NbTi2C2N (Amm2)

This crystal was built from NbW2C2N (Amm2; itself made from WC by substitution) by replacing W by Ti.

How was it computed?
Structure relaxed by PBEsol in our DFT code. Relaxed separately: the hybrid HSE06 (our DFT code), the machine-learned potential PET-OMat-S and r2SCAN (our DFT code).

Computing times, on virtual CPUs of a shared AMD EPYC server
Method | k-points | One run
PBEsol (our DFT code) | 14×9×9 | 47 s on 1 CPU
r2SCAN (our DFT code) | 14×9×9 | 50 s on 1 CPU
HSE06 (our DFT code) | 11×7×7 | 57 s on 4 CPUs
RPA@r2SCAN (VASP) | n/a | not given
PET-OMat-S | n/a | under 1 s on 1 CPU
One run is the wall time to compute the 6-atom cell from scratch, at fixed geometry with those k-points, plus any analysis of its bands, orbitals and charges, which differs between methods. The RPA's time for a cell covers about twenty starts of its program, on the primitive cell and several k-meshes, which count as one run.

The formation energy's elemental references include diamond-cubic C. HSE06 tends to make a metal's bands too wide and its moments too large, so a GGA is often nearer to measurement. The density of states is a broadened average over interpolated bands, and can be 20% or more from the value at the Fermi level itself.

Where are the atoms?
data_NbTi2C2N
_symmetry_space_group_name_H-M 'Amm2'
_symmetry_Int_Tables_number 38
_cell_length_a 2.741
_cell_length_b 8.933
_cell_length_c 5.155
_cell_angle_alpha 90
_cell_angle_beta 90
_cell_angle_gamma 90
loop_
_atom_site_label
_atom_site_fract_x
_atom_site_fract_y
_atom_site_fract_z
C1 0.5 0.1663 0.166
N1 0.5 0 0.668
Nb1 0 0 0.3354
Ti1 0 0.3346 0.3323

What does the calculation predict?
Property | Method and value
Formation energy (eV/atom) | PBEsol gives −0.613, HSE06 gives −0.588, PET-OMat-S gives −0.553, r2SCAN gives −0.668
Volume per atom (Å³) | PBEsol gives 10.52, HSE06 gives 10.57, PET-OMat-S gives 10.81, r2SCAN gives 10.74
Bulk modulus (GPa) | PBEsol gives 257, PET-OMat-S gives 233
Density of states at E_F (states/eV per atom) | PBEsol gives 0.89, HSE06 gives 0.60, r2SCAN gives 0.82
Shear modulus (GPa) | PBEsol gives 89, PET-OMat-S gives 81
Debye temperature from elasticity (K) | PBEsol gives 589, PET-OMat-S gives 564

It has no band gap in PBEsol, and the states at the Fermi level are mainly Ti d and Nb d. It has none in HSE06 either.

What is known of its stability?
At 0 K, PBEsol finds no imaginary vibration at the zone centre, though r2SCAN finds it unstable, with imaginary vibration at the zone centre (down to 34i cm⁻¹). The RPA's numerical error is about 5 meV per atom in a crystal with a clear gap and 15 in one without, or at times three times that, so it doesn't resolve smaller differences. In RPA@r2SCAN (VASP), at the PBEsol geometry and so with some strain energy, this crystal's formation energy from the elements is −0.543 eV/atom.